Relaxed structures: Li3TaO4

A uniaxial stress strained Li3TaO4 along [100]. Positive strain is tensile. The atoms and the rest of the lattice relaxed, so that the only stress is the imposed one.

Li3TaO4 (C2/c), -1% uniaxial strain along [100], relaxed in HSE06 (VASP):
{"group": "C2/c", "cell": {"a": 8.409, "b": 8.533, "c": 9.282, "beta": 116.81}, "sites": [["Li", "8f", 0.0417, 0.1002, 0.625], ["Li", "8f", 0.1806, 0.3765, 0.8626], ["Li", "8f", 0.1865, 0.1182, 0.3855], ["O", "8f", 0.0578, 0.3918, 0.6121], ["O", "8f", 0.0602, 0.1387, 0.1172], ["O", "8f", 0.1658, 0.3765, 0.3616], ["O", "8f", 0.1946, 0.1245, 0.8674], ["Ta", "8f", 0.0786, 0.3587, 0.1241]]}

Li3TaO4 (C2/c), -1% uniaxial strain along [100], relaxed in PBEsol (VASP):
{"group": "C2/c", "cell": {"a": 8.383, "b": 8.51, "c": 9.285, "beta": 116.73}, "sites": [["Li", "8f", 0.0444, 0.103, 0.6251], ["Li", "8f", 0.1817, 0.3764, 0.8642], ["Li", "8f", 0.186, 0.1181, 0.384], ["O", "8f", 0.0585, 0.3904, 0.6129], ["O", "8f", 0.0605, 0.1371, 0.1185], ["O", "8f", 0.1676, 0.3769, 0.3624], ["O", "8f", 0.1937, 0.1249, 0.8687], ["Ta", "8f", 0.0783, 0.3588, 0.124]]}

Li3TaO4 (C2/c), -1% uniaxial strain along [100], relaxed in r2SCAN (VASP):
{"group": "C2/c", "cell": {"a": 8.396, "b": 8.515, "c": 9.287, "beta": 116.79}, "sites": [["Li", "8f", 0.045, 0.1022, 0.6258], ["Li", "8f", 0.1815, 0.3768, 0.8635], ["Li", "8f", 0.1872, 0.1177, 0.3857], ["O", "8f", 0.0585, 0.3905, 0.6129], ["O", "8f", 0.0607, 0.1368, 0.1183], ["O", "8f", 0.1677, 0.3764, 0.3623], ["O", "8f", 0.194, 0.1252, 0.8688], ["Ta", "8f", 0.0787, 0.358, 0.1239]]}

Li3TaO4 (C2/c), -2% uniaxial strain along [100], relaxed in HSE06 (VASP):
{"group": "C2/c", "cell": {"a": 8.324, "b": 8.555, "c": 9.298, "beta": 116.48}, "sites": [["Li", "8f", 0.0445, 0.1015, 0.6249], ["Li", "8f", 0.1807, 0.3768, 0.8626], ["Li", "8f", 0.186, 0.117, 0.3847], ["O", "8f", 0.0581, 0.3919, 0.6115], ["O", "8f", 0.0601, 0.1392, 0.1173], ["O", "8f", 0.1671, 0.3772, 0.3606], ["O", "8f", 0.1933, 0.1246, 0.868], ["Ta", "8f", 0.078, 0.3586, 0.1234]]}

Li3TaO4 (C2/c), -2% uniaxial strain along [100], relaxed in PBEsol (VASP):
{"group": "C2/c", "cell": {"a": 8.299, "b": 8.542, "c": 9.292, "beta": 116.44}, "sites": [["Li", "8f", 0.0468, 0.1029, 0.6251], ["Li", "8f", 0.1815, 0.3768, 0.8636], ["Li", "8f", 0.1854, 0.1173, 0.3829], ["O", "8f", 0.0588, 0.3908, 0.6126], ["O", "8f", 0.0605, 0.1377, 0.1186], ["O", "8f", 0.169, 0.3774, 0.3616], ["O", "8f", 0.1923, 0.1247, 0.8691], ["Ta", "8f", 0.0776, 0.3586, 0.1232]]}

Li3TaO4 (C2/c), -2% uniaxial strain along [100], relaxed in r2SCAN (VASP):
{"group": "C2/c", "cell": {"a": 8.312, "b": 8.542, "c": 9.298, "beta": 116.52}, "sites": [["Li", "8f", 0.0457, 0.103, 0.6249], ["Li", "8f", 0.1817, 0.3778, 0.864], ["Li", "8f", 0.1861, 0.1171, 0.3848], ["O", "8f", 0.0585, 0.3908, 0.6125], ["O", "8f", 0.0608, 0.1374, 0.1184], ["O", "8f", 0.169, 0.3767, 0.3617], ["O", "8f", 0.1924, 0.1249, 0.8692], ["Ta", "8f", 0.0784, 0.3579, 0.1233]]}

Li3TaO4 (C2/c), -3% uniaxial strain along [100], relaxed in HSE06 (VASP):
{"group": "C2/c", "cell": {"a": 8.239, "b": 8.591, "c": 9.31, "beta": 116.18}, "sites": [["Li", "8f", 0.0478, 0.101, 0.6251], ["Li", "8f", 0.1799, 0.3772, 0.8615], ["Li", "8f", 0.1847, 0.1159, 0.3824], ["O", "8f", 0.0584, 0.3923, 0.6112], ["O", "8f", 0.0601, 0.1399, 0.1176], ["O", "8f", 0.1684, 0.3777, 0.3596], ["O", "8f", 0.1919, 0.1243, 0.8683], ["Ta", "8f", 0.0772, 0.3584, 0.1224]]}

Li3TaO4 (C2/c), -3% uniaxial strain along [100], relaxed in PBEsol (VASP):
{"group": "C2/c", "cell": {"a": 8.214, "b": 8.575, "c": 9.302, "beta": 116.14}, "sites": [["Li", "8f", 0.049, 0.1027, 0.625], ["Li", "8f", 0.1812, 0.3771, 0.8629], ["Li", "8f", 0.1847, 0.1166, 0.3816], ["O", "8f", 0.0589, 0.3912, 0.6123], ["O", "8f", 0.0605, 0.1384, 0.1187], ["O", "8f", 0.1703, 0.3779, 0.3607], ["O", "8f", 0.1908, 0.1244, 0.8695], ["Ta", "8f", 0.0769, 0.3585, 0.1224]]}

Li3TaO4 (C2/c), -3% uniaxial strain along [100], relaxed in r2SCAN (VASP):
{"group": "C2/c", "cell": {"a": 8.227, "b": 8.573, "c": 9.311, "beta": 116.2}, "sites": [["Li", "8f", 0.054, 0.132, 0.1195], ["Li", "8f", 0.0671, 0.3725, 0.637], ["Li", "8f", 0.1744, 0.3526, 0.3753], ["O", "8f", 0.0597, 0.1271, 0.6394], ["O", "8f", 0.0715, 0.3747, 0.1306], ["O", "8f", 0.1921, 0.1117, 0.3811], ["O", "8f", 0.1965, 0.3589, 0.8878], ["Ta", "8f", 0.2053, 0.1081, 0.8775]]}

Li3TaO4 (C2/c), -3% uniaxial strain along [100], other dimensions held, relaxed in HSE06 (VASP):
{"group": "C2/c", "cell": {"a": 8.239, "b": 8.506, "c": 9.218, "beta": 116.4}, "sites": [["Li", "8f", 0.0464, 0.1013, 0.6251], ["Li", "8f", 0.1805, 0.3773, 0.8624], ["Li", "8f", 0.1849, 0.1163, 0.3832], ["O", "8f", 0.059, 0.3916, 0.6131], ["O", "8f", 0.0606, 0.1375, 0.1184], ["O", "8f", 0.1691, 0.3767, 0.3617], ["O", "8f", 0.1919, 0.125, 0.8692], ["Ta", "8f", 0.078, 0.3578, 0.1229]]}

Li3TaO4 (C2/c), -3% uniaxial strain along [100], other dimensions held, relaxed in PBEsol (VASP):
{"group": "C2/c", "cell": {"a": 8.214, "b": 8.48, "c": 9.221, "beta": 116.32}, "sites": [["Li", "8f", 0.0485, 0.1034, 0.6252], ["Li", "8f", 0.1814, 0.3772, 0.8638], ["Li", "8f", 0.1847, 0.1167, 0.3822], ["O", "8f", 0.0595, 0.3903, 0.6139], ["O", "8f", 0.061, 0.1358, 0.1195], ["O", "8f", 0.171, 0.3768, 0.3626], ["O", "8f", 0.1908, 0.1254, 0.8703], ["Ta", "8f", 0.0777, 0.3579, 0.1228]]}

Li3TaO4 (C2/c), -3% uniaxial strain along [100], other dimensions held, relaxed in r2SCAN (VASP):
{"group": "C2/c", "cell": {"a": 8.227, "b": 8.486, "c": 9.221, "beta": 116.37}, "sites": [["Li", "8f", 0.0479, 0.1033, 0.6262], ["Li", "8f", 0.1813, 0.3781, 0.8642], ["Li", "8f", 0.1849, 0.1158, 0.3839], ["O", "8f", 0.0593, 0.3903, 0.6139], ["O", "8f", 0.0613, 0.1355, 0.1192], ["O", "8f", 0.1708, 0.3759, 0.3626], ["O", "8f", 0.1912, 0.1255, 0.8704], ["Ta", "8f", 0.0782, 0.3568, 0.1227]]}
